Relaxed structures: NaCd3

In NaCd3, a fraction x of the Cd atoms was replaced by Ga. Every composition used one cell of 4 atoms with 3 of these sites, and the atoms and the lattice relaxed.

NaCd3 (Fm-3m), relaxed in PBE (GPAW):
{"group": "Fm-3m", "cell": {"a": 7.179}, "sites": [["Cd", "4b", 0, 0, 0.5], ["Cd", "8c", 0.25, 0.25, 0.25], ["Na", "4a", 0, 0, 0]]}

NaGa3 (Fm-3m), unstable to distortion according to a learned potential, relaxed in PBE (GPAW):
{"group": "Fm-3m", "cell": {"a": 6.85}, "sites": [["Ga", "4b", 0, 0, 0.5], ["Ga", "8c", 0.25, 0.25, 0.25], ["Na", "4a", 0, 0, 0]]}
